Relaxed structures from a DFT study of interstitial Cr in HfZrO4 (Cmmm)

They can include metastable forms and reference structures, such as a clean host or a free molecule. Learned potentials proposed many of the starting structures, and made any amorphous part.

A periodic cell (CrHf24O96Zr24, charge +2, atomic moments summing to 1.8 μB), relaxed in r2SCAN:
145
Lattice="-13.71 0 0 -6.855 -6.8707 9.7154 -6.855 6.8707 9.7154" pbc="T T T"
Hf -13.68 0.005 0.011
O -2.059 0.031 0.078
Zr -10.314 -0.012 1.64
Zr -3.474 -0.045 1.637
O -15.816 0.004 3.206
Hf -13.722 0.032 3.239
O -11.641 -0.012 3.25
O -8.945 0.01 3.236
O -4.787 -0.031 3.243
Hf -6.869 0.003 3.262
O -10.262 -2.132 4.849
O -13.731 -1.304 4.849
O -10.323 2.093 4.849
Zr -13.706 -3.401 4.86
Zr -6.853 -3.428 4.865
O -17.127 -2.12 4.863
O -6.866 -1.316 4.863
Zr -17.14 -0.009 4.865
Zr -10.288 -0.035 4.86
O -6.841 1.33 4.859
O -13.661 1.357 4.882
O -3.457 2.1 4.854
Hf -10.21 3.349 6.44
O -15.079 3.404 6.398
O -15.055 -3.451 6.471
Hf -17.14 -3.445 6.484
O -12.364 -3.414 6.481
Hf -10.285 -3.428 6.466
O -8.203 -3.442 6.467
O -5.512 -3.433 6.482
O -15.79 0.006 6.468
Hf -13.709 -0.008 6.466
O -11.629 -0.022 6.481
O -8.938 0.015 6.471
Hf -6.853 0.009 6.485
O -4.771 -0.003 6.482
Hf -17.168 3.43 6.466
O -8.182 3.408 6.459
O -5.511 3.452 6.488
O -12.329 3.686 6.644
O -6.894 -5.552 8.096
O -13.696 -5.53 8.096
O -17.139 -4.769 8.096
O -10.284 -4.757 8.096
Zr -13.719 -3.407 8.096
Zr -6.866 -3.428 8.096
O -17.124 -2.117 8.096
O -10.271 -2.123 8.096
O -13.722 -1.313 8.096
O -6.868 -1.319 8.096
Zr -17.127 -0.007 8.096
Zr -10.274 -0.03 8.096
O -13.709 1.32 8.096
O -6.853 1.333 8.096
O -17.099 2.116 8.096
O -10.297 2.094 8.096
Zr -13.953 3.356 8.096
Zr -6.854 3.439 8.096
O -10.09 4.735 8.096
O -17.088 4.75 8.096
Cr -11.996 5.153 8.096
O -13.902 5.57 8.096
O -6.905 5.556 8.096
O -12.33 3.685 9.549
O -11.663 6.619 9.549
O -15.81 -6.844 9.734
O -15.054 -3.451 9.721
O -19.222 -3.433 9.71
Hf -17.14 -3.445 9.708
O -12.364 -3.414 9.712
Hf -10.284 -3.428 9.726
O -8.203 -3.443 9.725
O -18.48 -0.003 9.71
O -15.79 0.007 9.725
Hf -13.708 -0.008 9.726
O -11.629 -0.022 9.711
O -8.938 0.015 9.721
Hf -6.852 0.009 9.708
Hf -17.168 3.43 9.726
O -8.182 3.407 9.733
O -19.221 3.452 9.705
O -18.482 6.853 9.704
Hf -13.783 -6.786 9.751
Hf -10.21 3.349 9.752
O -15.079 3.404 9.794
O -20.536 -5.537 11.339
O -13.669 -5.53 11.343
O -17.153 -4.767 11.333
O -10.333 -4.793 11.31
Zr -20.562 -3.428 11.327
Zr -13.705 -3.401 11.332
O -17.127 -2.12 11.33
O -10.262 -2.132 11.343
O -20.576 -1.316 11.329
O -13.731 -1.304 11.344
Zr -17.14 -0.009 11.327
Zr -10.287 -0.035 11.332
O -20.55 1.33 11.333
O -13.659 1.357 11.31
O -17.166 2.1 11.339
O -10.322 2.093 11.343
O -17.149 4.745 11.349
O -10.267 4.73 11.326
O -20.554 5.56 11.348
O -13.725 5.575 11.326
Zr -20.534 3.446 11.355
Zr -13.663 3.479 11.352
O -19.206 -3.405 12.949
Hf -17.124 -3.439 12.93
O -12.352 -3.425 12.943
Hf -20.579 0.003 12.93
O -18.497 -0.031 12.948
O -11.64 -0.011 12.943
O -15.032 3.43 12.921
Hf -10.271 -3.469 12.953
O -21.887 -3.44 12.986
O -15.048 -3.447 12.956
O -22.655 0.01 12.956
O -15.815 0.005 12.987
Hf -13.721 0.032 12.953
O -21.903 3.424 12.951
O -19.207 3.445 12.966
Hf -17.126 3.402 12.955
Hf -10.269 3.431 12.978
O -12.351 3.466 12.959
Zr -20.519 -3.391 14.555
Zr -13.68 -3.424 14.553
O -17.123 -2.141 14.582
O -10.294 -2.126 14.559
O -20.58 -1.296 14.582
O -13.698 -1.311 14.559
Zr -17.184 -0.045 14.555
Zr -10.313 -0.012 14.553
O -20.525 1.341 14.565
O -13.682 1.334 14.569
O -17.189 2.077 14.598
O -10.297 2.104 14.575
O -15.768 0.031 16.113
O -22.665 0.027 16.174
Hf -13.68 0.005 16.181
O -11.627 -0.017 16.203
Hf -20.638 0.085 16.156
O -18.518 -0.251 16.359
Zr -23.994 -0.004 17.812
Zr -16.895 0.078 17.811

A periodic cell (CrHf24O96Zr24), relaxed in r2SCAN:
145
Lattice="-13.71 0 0 -6.855 -6.8707 9.7154 -6.855 6.8707 9.7154" pbc="T T T"
O -11.636 0.005 0.016
Hf -6.841 0.004 0.013
O -4.785 0.014 0.02
Zr -10.265 -0.015 1.615
Zr -3.407 -0.001 1.59
O -15.784 -0.011 3.237
Hf -13.706 0.015 3.229
O -11.622 -0.013 3.23
O -8.924 -0.039 3.233
Hf -6.84 -0.005 3.242
O -4.765 -0.001 3.233
Zr -13.709 -3.374 4.849
Zr -10.275 -0.07 4.849
Zr -3.421 0.002 4.85
O -13.721 1.342 4.843
O -10.22 2.046 4.79
Zr -6.859 -3.436 4.859
O -17.134 -2.113 4.864
O -10.29 -2.142 4.875
O -13.699 -1.292 4.868
O -6.847 -1.319 4.862
O -6.846 1.327 4.851
O -17.112 2.115 4.857
O -12.372 -3.457 6.477
Hf -10.281 -3.529 6.477
Hf -17.14 -3.438 6.477
O -15.054 -3.439 6.477
O -8.198 -3.44 6.477
O -5.508 -3.436 6.477
O -15.784 0.009 6.477
O -11.619 0.03 6.477
O -8.93 0.007 6.477
Hf -6.843 0.005 6.477
O -4.765 0.008 6.477
Hf -13.706 0.054 6.477
O -12.314 3.24 6.477
Hf -10.172 3.194 6.477
Hf -17.106 3.435 6.477
O -8.157 3.43 6.477
O -5.479 3.426 6.477
O -15.023 3.492 6.477
O -10.468 4.678 8.012
O -13.494 5.598 7.976
O -6.85 -5.542 8.104
O -17.137 -4.758 8.103
O -10.25 -4.758 8.128
Zr -13.709 -3.375 8.105
Zr -6.858 -3.436 8.095
O -17.134 -2.113 8.091
O -10.29 -2.142 8.079
O -13.698 -1.292 8.086
O -6.847 -1.319 8.091
Zr -10.275 -0.07 8.105
Zr -17.131 0.002 8.105
O -13.72 1.342 8.112
O -6.846 1.327 8.103
O -17.112 2.115 8.097
Zr -6.802 3.442 8.104
Zr -13.68 3.453 8.102
O -17.151 4.757 8.092
O -6.829 5.547 8.089
O -13.801 -5.487 8.173
O -10.22 2.045 8.164
Hf -10.28 -3.456 9.71
O -19.218 -3.428 9.716
Hf -17.14 -3.428 9.714
O -15.06 -3.39 9.723
O -12.367 -3.424 9.725
O -8.196 -3.416 9.716
Hf -20.549 -0.004 9.712
O -18.475 -0.001 9.722
O -15.784 -0.011 9.717
Hf -13.705 0.014 9.725
O -11.621 -0.014 9.725
O -8.924 -0.039 9.721
O -19.206 3.426 9.729
Hf -17.121 3.44 9.718
O -12.359 3.419 9.73
Hf -10.279 3.43 9.726
O -15.039 3.485 9.697
O -8.199 3.479 9.69
O -15.784 6.812 9.69
O -8.941 6.808 9.7
Hf -6.886 6.867 9.709
O -20.585 -5.541 11.329
O -13.728 -5.547 11.327
O -17.118 -4.761 11.336
O -10.253 -4.76 11.341
Zr -20.567 -3.431 11.328
Zr -13.721 -3.423 11.334
O -17.144 -2.119 11.338
O -10.278 -2.118 11.339
O -20.555 -1.321 11.338
O -13.702 -1.319 11.334
Zr -10.264 -0.015 11.339
O -20.582 1.324 11.342
O -13.731 1.329 11.341
O -17.108 2.111 11.328
O -10.262 2.109 11.334
Zr -20.576 3.448 11.335
Zr -13.712 3.438 11.342
O -17.133 4.753 11.331
O -10.289 4.751 11.331
O -13.7 5.549 11.332
O -20.557 5.552 11.336
Zr -17.116 -0.001 11.364
O -19.213 -3.451 12.94
Hf -17.134 -3.439 12.943
O -12.351 -3.445 12.94
Hf -20.551 0.005 12.941
O -18.495 0.014 12.934
O -11.636 0.005 12.937
O -19.222 3.447 12.945
O -21.915 3.481 12.946
O -21.894 -3.386 12.972
O -15.054 -3.39 12.978
Hf -10.266 -3.431 12.951
O -22.639 -0.057 12.98
O -15.796 -0.063 12.971
Hf -13.741 -0.004 12.961
Hf -17.135 3.415 12.959
O -12.363 3.443 12.953
Hf -10.285 3.443 12.956
O -15.051 3.455 12.953
O -20.655 1.384 14.497
O -17.105 2.113 14.542
Zr -20.535 -3.417 14.567
Zr -13.658 -3.429 14.565
O -10.296 -2.113 14.577
O -13.684 -1.324 14.581
Zr -17.204 -0.05 14.64
Zr -10.332 -0.001 14.563
O -13.705 1.329 14.566
O -10.282 2.113 14.566
O -17.323 -2.193 14.658
O -20.348 -1.272 14.694
Cr -18.729 -1.619 16.192
O -22.691 0.004 16.192
O -15.774 0.022 16.193
Hf -13.732 0.012 16.193
O -11.644 0.011 16.192
Hf -20.676 0.246 16.193
O -18.574 0.405 16.194
Zr -17.203 -0.05 17.747
Zr -24.041 -0.001 17.822

A periodic cell (CrHf24O96Zr24, charge +1, atomic moments summing to 2.6 μB), relaxed in r2SCAN:
145
Lattice="-13.71 0 0 -6.855 -6.8707 9.7154 -6.855 6.8707 9.7154" pbc="T T T"
Hf -13.691 0.007 0.011
O -2.06 0.043 0.064
Zr -10.319 0 1.635
Zr -3.472 -0.042 1.609
O -15.814 -0.001 3.206
Hf -13.724 0.027 3.235
O -8.946 0.001 3.235
O -4.786 -0.026 3.236
O -11.643 -0.002 3.251
Hf -6.867 -0.013 3.254
O -13.728 -1.304 4.848
O -10.307 2.102 4.847
Zr -13.71 -3.405 4.856
Zr -6.858 -3.437 4.868
O -17.131 -2.117 4.864
O -10.278 -2.117 4.854
O -6.862 -1.323 4.862
Zr -10.288 -0.021 4.859
Zr -3.435 -0.01 4.853
O -6.845 1.322 4.854
O -13.67 1.351 4.876
O -3.451 2.097 4.853
O -15.078 3.393 6.414
Hf -10.216 3.365 6.447
Hf -17.139 -3.442 6.481
O -15.055 -3.438 6.477
O -12.365 -3.425 6.474
Hf -10.284 -3.429 6.466
O -8.204 -3.435 6.479
O -5.51 -3.437 6.486
O -15.793 0 6.465
Hf -13.713 -0.006 6.47
O -11.63 -0.014 6.477
O -8.938 0.006 6.473
Hf -6.854 0.002 6.478
O -4.773 -0.001 6.477
Hf -17.156 3.429 6.467
O -8.177 3.406 6.455
O -5.509 3.439 6.492
O -12.33 3.662 6.62
O -6.876 -5.552 8.093
O -13.699 -5.527 8.106
O -17.137 -4.762 8.099
O -10.269 -4.737 8.1
Zr -13.71 -3.414 8.097
Zr -6.856 -3.431 8.102
O -17.131 -2.116 8.097
O -10.283 -2.116 8.096
O -13.709 -1.32 8.097
O -6.861 -1.319 8.097
Zr -17.136 -0.004 8.092
Zr -10.282 -0.022 8.097
O -13.723 1.301 8.093
O -6.855 1.327 8.094
O -17.116 2.116 8.1
O -10.293 2.091 8.088
Zr -13.922 3.358 8.127
Zr -6.867 3.437 8.102
O -10.083 4.735 8.105
O -17.105 4.753 8.094
Cr -11.996 5.153 8.096
O -13.909 5.571 8.089
O -6.887 5.554 8.1
O -11.662 6.644 9.573
O -15.815 -6.841 9.739
Hf -13.776 -6.801 9.747
O -19.219 -3.434 9.717
Hf -17.138 -3.438 9.715
O -15.053 -3.442 9.72
O -12.361 -3.422 9.716
Hf -10.28 -3.429 9.723
O -8.199 -3.435 9.728
O -18.482 0.002 9.707
O -15.788 -0.001 9.714
Hf -13.708 -0.006 9.726
O -11.627 -0.01 9.719
O -8.937 0.003 9.716
Hf -6.853 0.007 9.712
O -19.229 3.449 9.708
Hf -17.17 3.438 9.728
O -12.364 3.443 9.695
O -8.188 3.396 9.735
Hf -10.251 3.337 9.75
O -15.095 3.417 9.802
O -20.541 -5.533 11.34
O -13.685 -5.537 11.347
O -17.147 -4.757 11.34
O -10.322 -4.786 11.317
Zr -20.558 -3.426 11.34
Zr -13.704 -3.415 11.334
O -17.13 -2.112 11.331
O -10.264 -2.131 11.346
O -20.571 -1.318 11.33
O -13.713 -1.319 11.339
Zr -17.134 0.002 11.326
Zr -10.282 -0.03 11.337
O -20.559 1.329 11.335
O -13.698 1.326 11.334
O -17.163 2.108 11.338
O -10.282 4.727 11.32
O -17.159 4.762 11.341
O -20.554 5.558 11.344
O -13.721 5.563 11.323
O -10.273 2.085 11.365
Zr -20.552 3.444 11.351
Zr -13.673 3.447 11.354
Hf -17.125 -3.423 12.94
O -12.349 -3.433 12.942
Hf -20.572 0.001 12.935
O -18.492 -0.014 12.939
O -11.632 -0.008 12.944
Hf -17.13 3.425 12.95
Hf -10.268 -3.463 12.958
O -21.889 -3.434 12.987
O -19.206 -3.409 12.958
O -15.046 -3.436 12.959
O -22.648 -0.013 12.956
O -15.797 0.004 12.952
Hf -13.717 0.01 12.959
O -21.909 3.448 12.953
O -19.215 3.442 12.965
O -15.05 3.431 12.956
O -12.355 3.449 12.97
Hf -10.276 3.434 12.974
O -20.574 1.351 14.545
Zr -20.521 -3.394 14.584
Zr -13.673 -3.436 14.558
O -17.126 -2.128 14.586
O -10.293 -2.123 14.565
O -20.565 -1.292 14.589
O -13.688 -1.327 14.568
Zr -17.173 -0.012 14.555
Zr -10.295 -0.009 14.558
O -13.684 1.327 14.57
O -17.149 2.109 14.574
O -10.288 2.106 14.574
O -15.752 0.019 16.107
O -22.659 0.039 16.174
O -18.482 -0.007 16.213
Hf -13.677 -0.002 16.181
O -11.618 -0.013 16.201
Hf -20.597 0.098 16.159
Zr -23.98 -0.002 17.808
Zr -16.925 0.078 17.781
O -25.338 -0.003 19.417

A periodic cell (CrHf24O96Zr24, charge +3, atomic moments summing to 2.7 μB), relaxed in r2SCAN:
145
Lattice="-13.71 0 0 -6.855 -6.8707 9.7154 -6.855 6.8707 9.7154" pbc="T T T"
Hf -13.66 -0.004 0.016
O -2.049 0.026 0.093
Zr -10.309 -0.01 1.645
Zr -3.475 -0.047 1.643
O -15.818 0.005 3.202
Hf -13.718 0.041 3.233
O -11.638 -0.005 3.248
O -8.941 0.017 3.236
O -4.782 -0.027 3.244
Hf -6.864 0.003 3.268
O -10.265 -2.126 4.837
O -13.728 -1.309 4.837
Zr -13.707 -3.408 4.861
Zr -6.852 -3.427 4.873
O -17.132 -2.119 4.863
O -6.86 -1.317 4.862
Zr -17.141 -0.009 4.874
Zr -10.286 -0.027 4.86
O -6.838 1.332 4.86
O -13.657 1.355 4.89
O -10.346 2.101 4.855
O -3.459 2.1 4.859
Hf -10.21 3.35 6.437
O -15.088 3.409 6.384
O -15.056 -3.454 6.467
Hf -17.144 -3.444 6.484
O -12.367 -3.411 6.484
Hf -10.293 -3.397 6.454
O -8.21 -3.435 6.465
O -5.516 -3.44 6.489
O -15.782 0 6.465
Hf -13.7 -0.038 6.454
O -11.626 -0.025 6.483
O -8.937 0.019 6.467
Hf -6.849 0.009 6.484
O -4.766 0.005 6.489
Hf -17.188 3.439 6.46
O -8.194 3.417 6.457
O -5.52 3.452 6.496
O -12.353 3.705 6.709
O -6.941 -5.56 8.096
O -13.709 -5.544 8.096
O -17.134 -4.769 8.096
O -10.274 -4.733 8.096
Zr -13.727 -3.418 8.097
Zr -6.876 -3.427 8.096
O -17.121 -2.118 8.096
O -10.27 -2.11 8.096
O -13.723 -1.325 8.096
O -6.872 -1.317 8.096
Zr -17.117 -0.009 8.096
Zr -10.266 -0.017 8.096
O -13.719 1.298 8.096
O -6.859 1.334 8.096
O -17.052 2.125 8.096
O -10.284 2.108 8.096
Zr -14.051 3.265 8.096
Zr -6.872 3.437 8.097
O -17.081 4.75 8.096
O -10.128 4.766 8.096
Cr -11.996 5.153 8.096
O -13.864 5.54 8.096
O -6.911 5.556 8.096
O -12.353 3.705 9.482
O -11.639 6.6 9.483
O -15.798 -6.853 9.736
O -15.056 -3.454 9.726
O -19.226 -3.44 9.703
Hf -17.144 -3.444 9.708
O -12.367 -3.411 9.709
Hf -10.293 -3.397 9.738
O -8.21 -3.435 9.727
O -18.476 0.005 9.703
O -15.782 0 9.727
Hf -13.7 -0.039 9.739
O -11.625 -0.025 9.709
O -8.936 0.019 9.726
Hf -6.849 0.009 9.708
Hf -17.187 3.439 9.732
O -8.194 3.417 9.736
O -19.23 3.452 9.698
O -18.472 6.854 9.697
Hf -13.782 -6.785 9.755
Hf -10.21 3.35 9.756
O -15.088 3.409 9.808
O -20.534 -5.536 11.334
O -13.647 -5.536 11.337
O -17.155 -4.767 11.332
O -10.336 -4.791 11.302
Zr -20.561 -3.427 11.319
Zr -13.707 -3.408 11.332
O -17.133 -2.119 11.33
O -20.57 -1.317 11.33
Zr -17.141 -0.008 11.319
Zr -10.286 -0.027 11.332
O -20.548 1.332 11.332
O -13.656 1.356 11.302
O -17.168 2.1 11.334
O -10.345 2.101 11.337
O -10.29 4.73 11.324
O -13.703 5.576 11.324
O -10.265 -2.126 11.355
O -13.728 -1.309 11.355
Zr -20.538 3.445 11.36
Zr -13.663 3.482 11.358
O -17.155 4.747 11.351
O -20.548 5.559 11.35
O -19.21 -3.408 12.948
Hf -17.128 -3.438 12.924
O -12.355 -3.43 12.944
Hf -20.574 0.003 12.924
O -18.492 -0.027 12.947
O -11.638 -0.005 12.944
Hf -17.13 3.394 12.949
O -15.03 3.429 12.916
O -15.052 -3.452 12.957
Hf -10.275 -3.477 12.959
O -21.885 -3.441 12.991
O -22.651 0.016 12.957
O -15.817 0.006 12.991
Hf -13.718 0.041 12.959
O -21.907 3.419 12.951
O -19.21 3.44 12.964
Hf -10.273 3.432 12.984
O -12.355 3.463 12.96
Zr -20.517 -3.389 14.55
Zr -13.683 -3.426 14.548
Zr -17.185 -0.047 14.55
Zr -10.309 -0.01 14.548
O -17.145 -2.141 14.584
O -10.299 -2.124 14.557
O -20.557 -1.295 14.584
O -13.692 -1.312 14.558
O -20.503 1.335 14.571
O -13.68 1.335 14.574
O -17.192 2.08 14.606
O -10.3 2.103 14.576
O -15.759 0.027 16.099
O -22.653 0.018 16.172
Hf -13.66 -0.004 16.176
O -11.618 -0.017 16.211
Hf -20.637 0.086 16.151
O -18.494 -0.27 16.425
Zr -23.975 -0.002 17.812
Zr -16.796 0.171 17.812

A periodic cell (CrHf24O96Zr24, charge +5, atomic moments summing to 0.9 μB), relaxed in r2SCAN:
145
Lattice="-13.71 0 0 -6.855 -6.8707 9.7154 -6.855 6.8707 9.7154" pbc="T T T"
O -2.063 0.064 0.091
Zr -10.335 0.023 1.66
Zr -3.352 0.04 1.746
Hf -13.678 -0.053 3.248
O -8.929 0.005 3.219
O -4.761 0.032 3.244
O -15.786 0 3.263
O -11.625 0.005 3.259
Hf -6.843 0.011 3.288
O -10.33 -2.09 4.84
O -13.714 1.308 4.838
O -10.277 2.136 4.827
O -3.453 -2.095 4.864
O -13.646 -1.359 4.897
O -6.843 -1.323 4.862
Zr -17.166 0.009 4.927
Zr -10.251 0.042 4.866
O -6.846 1.324 4.87
O -3.44 2.123 4.871
Zr -13.731 3.396 4.856
Zr -6.825 3.437 4.906
O -15.075 -3.441 6.389
Hf -10.246 -3.326 6.397
Hf -13.688 0.045 6.448
Hf -10.312 3.386 6.437
O -5.516 -3.453 6.479
Hf -17.18 -3.437 6.46
O -8.216 -3.442 6.468
O -15.774 0.003 6.471
O -11.614 0.027 6.475
O -8.933 -0.014 6.475
Hf -6.854 -0.003 6.495
O -4.771 0 6.511
O -12.379 3.417 6.479
O -8.226 3.439 6.454
Hf -17.142 3.454 6.49
O -15.059 3.476 6.469
O -5.525 3.483 6.52
O -12.342 -3.678 6.664
Zr -13.976 -3.253 8.032
O -6.911 -5.554 8.076
O -13.709 -5.528 8.07
O -17.098 -4.755 8.087
O -10.208 -4.82 8.075
Zr -6.844 -3.428 8.077
O -17.047 -2.123 8.091
O -10.292 -2.125 8.098
O -13.671 -1.299 8.095
O -6.858 -1.331 8.094
Zr -17.101 0.011 8.102
Zr -10.27 0.024 8.096
O -13.715 1.327 8.098
O -6.885 1.333 8.097
O -17.12 2.127 8.095
O -10.278 2.122 8.098
Zr -13.728 3.412 8.097
Zr -6.916 3.433 8.106
O -17.126 4.786 8.091
O -10.297 4.76 8.09
O -13.685 5.567 8.111
O -7.146 5.605 8.084
Cr -11.92 -5.345 8.302
O -12.244 -3.871 9.382
O -11.677 -6.537 9.483
O -15.826 -6.861 9.724
Hf -20.512 -6.84 9.74
O -19.214 -3.456 9.694
O -15.038 -3.456 9.745
O -8.185 -3.453 9.714
Hf -17.166 -3.438 9.716
O -18.47 -0.002 9.697
O -15.769 -0.001 9.718
Hf -13.688 0.032 9.733
O -11.617 0.023 9.71
O -8.935 -0.028 9.718
Hf -6.846 -0.004 9.701
O -12.375 3.425 9.711
Hf -10.311 3.399 9.746
O -8.232 3.44 9.731
O -19.244 3.486 9.686
Hf -17.154 3.459 9.695
O -15.057 3.485 9.723
Hf -10.157 -3.305 9.783
Hf -13.896 6.71 9.811
O -13.689 -5.59 11.29
O -17.145 -4.738 11.348
O -10.3 -4.735 11.306
O -17.133 -2.099 11.319
O -10.338 -2.093 11.341
O -13.653 -1.381 11.286
O -20.553 -1.333 11.32
Zr -17.131 0.015 11.295
Zr -10.275 0.049 11.324
O -20.567 1.323 11.319
O -13.719 1.294 11.35
O -17.133 2.128 11.311
Zr -20.576 3.436 11.318
Zr -13.71 3.375 11.337
O -17.152 4.785 11.323
O -10.322 4.814 11.298
O -20.564 5.551 11.326
O -20.545 -5.561 11.36
Zr -13.769 -3.489 11.417
Zr -20.53 -3.443 11.354
O -10.275 2.138 11.353
O -13.67 5.522 11.362
O -12.375 -3.474 12.942
O -21.918 -3.428 12.939
Hf -17.168 -3.377 12.945
O -15.05 -3.432 12.943
Hf -13.693 -0.053 12.95
Hf -20.566 0.001 12.902
O -18.487 0.022 12.911
O -11.619 0.001 12.94
O -19.21 3.422 12.929
Hf -17.128 3.447 12.899
O -12.361 3.442 12.946
O -19.221 -3.434 12.959
Hf -10.292 -3.439 12.99
O -22.636 -0.007 12.951
O -15.806 0 12.977
O -21.889 3.438 12.989
O -15.057 3.44 12.953
Hf -10.28 3.479 12.971
Zr -10.281 0.011 14.527
Zr -17.172 0.063 14.482
O -13.667 1.312 14.534
Zr -20.497 3.383 14.536
Zr -13.701 3.431 14.545
O -17.213 -2.062 14.612
O -10.298 -2.101 14.569
O -20.482 -1.34 14.557
O -13.658 -1.335 14.564
O -20.508 1.278 14.587
O -17.173 2.146 14.567
O -10.295 2.124 14.556
O -15.709 0.015 15.99
Hf -20.631 -0.114 16.12
Hf -13.623 0.025 16.142
O -22.62 0.003 16.186
O -11.602 -0.001 16.195
O -18.454 0.317 16.533
Zr -16.572 -0.242 17.726
Zr -24.005 0.009 17.793
O -25.343 0.007 19.4

A periodic cell (CrHf12O48Zr12, charge +2, atomic moments summing to 1.8 μB), relaxed in r2SCAN:
73
Lattice="6.855 -6.8707 0 -6.855 -6.8707 0 0 0 -9.7154" pbc="T T T"
O -1.39 -10.272 -9.688
O 1.293 -10.341 -9.664
Hf 3.357 -10.285 -9.686
O -2.046 -6.979 -9.655
O -4.756 -6.875 -9.707
Hf 0.041 -6.924 -9.685
O 2.105 -6.867 -9.663
O 4.79 -6.934 -9.688
O 1.298 -3.461 -9.707
O -1.412 -3.358 -9.655
Hf 3.368 -3.423 -9.699
Hf 0.03 -0.04 -9.7
O -0.049 -12.454 -8.08
Zr -0.111 -10.393 -8.086
Zr -3.45 -6.922 -8.083
Zr 3.511 -6.809 -8.088
O -0.057 -5.537 -8.141
O -3.4 -4.799 -8.141
O 3.446 -4.752 -8.08
Zr -0.009 -3.412 -8.082
O 0.033 -1.332 -8.05
O -3.492 -9.003 -8.049
O 3.17 -8.974 -7.89
O 0.227 -8.229 -7.891
O 1.307 -10.523 -6.44
O -1.394 -10.294 -6.442
Cr 1.7 -8.603 -6.44
Hf -6.836 -6.883 -6.439
O 4.792 -6.913 -6.442
O -4.768 -6.825 -6.441
O -2.102 -6.849 -6.442
O 2.091 -6.68 -6.441
Hf -0.079 -6.649 -6.441
Hf -3.378 -3.687 -6.442
O -1.355 -3.489 -6.442
O 1.309 -3.513 -6.44
Hf 3.377 -3.453 -6.441
O 3.173 -8.976 -4.991
O 0.235 -8.234 -4.996
O -0.049 -12.453 -4.803
Zr -0.114 -10.394 -4.793
O -3.493 -9.002 -4.833
Zr -3.448 -6.921 -4.801
Zr 3.511 -6.812 -4.795
O 3.45 -4.752 -4.801
Zr -0.01 -3.414 -4.799
O 0.032 -1.333 -4.833
O -0.061 -5.538 -4.741
O -3.4 -4.798 -4.741
O -1.392 -10.268 -3.193
O 1.293 -10.339 -3.219
Hf 3.357 -10.283 -3.195
O -2.045 -6.981 -3.227
O -4.755 -6.876 -3.177
Hf 0.042 -6.919 -3.193
O 2.107 -6.865 -3.218
O 4.788 -6.933 -3.193
O 1.297 -3.461 -3.176
O -1.412 -3.357 -3.226
Hf 3.367 -3.422 -3.183
Hf 0.03 -0.043 -3.182
O -0.028 -12.446 -1.585
Zr -0.022 -10.341 -1.584
O -3.468 -8.978 -1.582
O 3.352 -8.977 -1.582
O 0.046 -8.23 -1.583
Zr -3.367 -6.873 -1.583
Zr 3.422 -6.865 -1.581
O -0.024 -5.608 -1.584
O 3.425 -4.76 -1.583
O -3.435 -4.729 -1.583
Zr -0.092 -3.463 -1.582
O 0.009 -1.358 -1.583

A periodic cell (CrHf12O48Zr12), relaxed in r2SCAN:
73
Lattice="6.855 -6.8707 0 -6.855 -6.8707 0 0 0 -9.7154" pbc="T T T"
O 1.321 -10.348 -9.7
O -4.75 -6.848 -9.699
Hf 0.016 -6.838 -9.708
Hf 3.41 -3.484 -9.712
O 2.12 -6.633 -9.649
O 1.309 -3.691 -9.648
O -0.045 -12.41 -8.099
Zr -0.065 -10.282 -8.099
O -3.485 -9.017 -8.098
O 3.411 -9.023 -8.1
O 0.051 -8.18 -8.1
Zr 3.635 -6.958 -8.098
Zr -3.359 -6.912 -8.098
O -0.319 -5.526 -8.1
Cr 1.706 -5.172 -8.096
O -3.388 -4.785 -8.1
O 3.727 -4.796 -8.1
Zr -0.206 -3.368 -8.099
O 0.013 -1.303 -8.099
O -1.352 -10.256 -6.452
O 1.322 -10.346 -6.498
O -2.08 -6.94 -6.45
Hf -6.806 -6.837 -6.467
O -4.75 -6.848 -6.499
Hf 0.017 -6.833 -6.493
O 2.121 -6.635 -6.545
O 1.308 -3.694 -6.548
Hf -3.477 -3.487 -6.467
Hf 3.411 -3.484 -6.486
O 4.828 -6.949 -6.41
O -1.402 -3.376 -6.41
Zr 0.002 -10.289 -4.861
O -3.501 -9.007 -4.876
O 3.344 -8.99 -4.875
O 0.069 -8.188 -4.877
Zr -3.433 -6.904 -4.86
Zr 3.411 -6.876 -4.855
Zr 0.014 -3.447 -4.855
O 0.083 -1.337 -4.875
O 0.002 -12.42 -4.843
O -0.039 -5.553 -4.841
O -3.432 -4.775 -4.843
O 3.465 -4.772 -4.84
Hf -3.423 -10.308 -3.241
O -1.347 -10.253 -3.241
O 1.343 -10.32 -3.241
Hf 3.417 -10.304 -3.241
O -4.773 -6.876 -3.24
O -2.083 -6.942 -3.241
Hf -0.009 -6.888 -3.243
O 2.077 -6.856 -3.242
O 4.771 -6.909 -3.239
O 1.347 -3.469 -3.241
O -1.345 -3.417 -3.24
Hf 0.006 -0.02 -3.242
O 0.002 -12.421 -1.64
Zr 0 -10.29 -1.623
O -3.497 -9.008 -1.607
O 3.342 -8.988 -1.607
O 0.071 -8.188 -1.606
Zr -3.432 -6.903 -1.623
Zr 3.41 -6.878 -1.628
O -0.037 -5.553 -1.642
O -3.431 -4.776 -1.639
O 3.463 -4.771 -1.642
Zr 0.013 -3.449 -1.627
O 0.082 -1.337 -1.607
O 4.827 -6.947 -0.073
O -1.402 -3.376 -0.073
O -1.351 -10.257 -0.03
O -2.08 -6.942 -0.032
Hf -6.805 -6.839 -0.015
Hf -3.479 -3.487 -0.016
